Relaxed structures: ScGaN2

Biaxial strain was applied to ScGaN2 in the (11-20) plane. Positive strain is tensile. The atoms and the rest of the lattice relaxed, so that the only stress is the imposed one.

ScGaN2 (P3m1), +1.5% biaxial strain in the (11-20) plane, relaxed in PBEsol (VASP):
{"group": "Cm", "cell": {"a": 5.905, "b": 3.316, "c": 5.313, "beta": 90.0}, "sites": [["Ga", "2a", 0.1671, 0.5, 0.0001], ["N", "2a", 0.169, 0.5, 0.368], ["N", "2a", 0.4985, 0.5, 0.8932], ["Sc", "2a", 0.4987, 0.5, 0.4887]]}

ScGaN2 (P3m1), +1.5% biaxial strain in the (11-20) plane, relaxed in LDA (CP2K):
{"group": "Cm", "cell": {"a": 5.868, "b": 3.294, "c": 5.263, "beta": 90.0}, "sites": [["Ga", "2a", 0.1673, 0.5, 0.9993], ["N", "2a", 0.169, 0.5, 0.3694], ["N", "2a", 0.4984, 0.5, 0.8929], ["Sc", "2a", 0.4987, 0.5, 0.4884]]}

ScGaN2 (P3m1), +3% biaxial strain in the (11-20) plane, relaxed in PBEsol (VASP):
{"group": "Cm", "cell": {"a": 5.992, "b": 3.28, "c": 5.392, "beta": 90.0}, "sites": [["Ga", "2a", 0.1672, 0.5, 0.0015], ["N", "2a", 0.1709, 0.5, 0.3668], ["N", "2a", 0.4975, 0.5, 0.8917], ["Sc", "2a", 0.4977, 0.5, 0.49]]}

ScGaN2 (P3m1), +3% biaxial strain in the (11-20) plane, relaxed in LDA (CP2K):
{"group": "Cm", "cell": {"a": 5.955, "b": 3.257, "c": 5.341, "beta": 90.0}, "sites": [["Ga", "2a", 0.1675, 0.5, 0.0009], ["N", "2a", 0.1709, 0.5, 0.3681], ["N", "2a", 0.4974, 0.5, 0.8913], ["Sc", "2a", 0.4976, 0.5, 0.4897]]}

ScGaN2 (P3m1), +4.5% biaxial strain in the (11-20) plane, relaxed in PBEsol (VASP):
{"group": "Cm", "cell": {"a": 6.079, "b": 3.25, "c": 5.47, "beta": 90.0}, "sites": [["Ga", "2a", 0.1669, 0.5, 0.0029], ["N", "2a", 0.1723, 0.5, 0.3659], ["N", "2a", 0.4972, 0.5, 0.8904], ["Sc", "2a", 0.4969, 0.5, 0.4908]]}

ScGaN2 (P3m1), +4.5% biaxial strain in the (11-20) plane, relaxed in LDA (CP2K):
{"group": "Cm", "cell": {"a": 6.041, "b": 3.227, "c": 5.419, "beta": 90.0}, "sites": [["Ga", "2a", 0.1674, 0.5, 0.0023], ["N", "2a", 0.1723, 0.5, 0.3671], ["N", "2a", 0.4968, 0.5, 0.89], ["Sc", "2a", 0.4968, 0.5, 0.4907]]}

ScGaN2 (P3m1), +4.5% biaxial strain in the (11-20) plane, other dimensions held, relaxed in PBEsol (VASP):
{"group": "Cm", "cell": {"a": 6.079, "b": 3.359, "c": 5.47, "beta": 90.0}, "sites": [["Ga", "2a", 0.1662, 0.5, 0.0028], ["N", "2a", 0.1699, 0.5, 0.3678], ["N", "2a", 0.4989, 0.5, 0.8909], ["Sc", "2a", 0.4983, 0.5, 0.4885]]}

ScGaN2 (P3m1), +4.5% biaxial strain in the (11-20) plane, other dimensions held, relaxed in LDA (CP2K):
{"group": "Cm", "cell": {"a": 6.041, "b": 3.338, "c": 5.419, "beta": 90.0}, "sites": [["Ga", "2a", 0.1665, 0.5, 0.0021], ["N", "2a", 0.1698, 0.5, 0.3691], ["N", "2a", 0.4987, 0.5, 0.8905], ["Sc", "2a", 0.4983, 0.5, 0.4883]]}
